Relaxed structures: Pt

In pure Pt, a fraction x of the Pt atoms was replaced by Cu. Every composition used one cell of 4 atoms, and the atoms and the lattice relaxed.

Pt (Fm-3m), relaxed in SCAN (GPAW):
{"group": "Fm-3m", "cell": {"a": 3.909}, "sites": [["Pt", "4a", 0, 0, 0]]}

CuPt (P4/mmm), relaxed in SCAN (GPAW):
{"group": "P4/mmm", "cell": {"a": 2.71, "c": 3.597}, "sites": [["Cu", "1a", 0, 0, 0], ["Pt", "1d", 0.5, 0.5, 0.5]]}

Cu (Fm-3m), relaxed in SCAN (GPAW):
{"group": "Fm-3m", "cell": {"a": 3.566}, "sites": [["Cu", "4a", 0, 0, 0]]}
